Relaxed structures: ZrGeSi

Superlattices of ZrGeSi and TaGeSi were built with (001) interfaces. Each has n planes of Zr and then n of Ta, and n was varied. Indices refer to the conventional cell of the ordered crystal (Fdd2). Each stands free: its atoms and lattice relaxed, so the two kinds of layer share one in-plane lattice. The two pure crystals are given unstrained, in the same structure.

TaGeSi (Fdd2), relaxed in PBE (GPAW):
{"group": "Fdd2", "cell": {"a": 4.913, "b": 8.811, "c": 8.688}, "sites": [["Ge", "8a", 0, 0, 0.4034], ["Si", "8a", 0, 0, 0.0953], ["Ta", "8a", 0, 0, 0.7513]]}
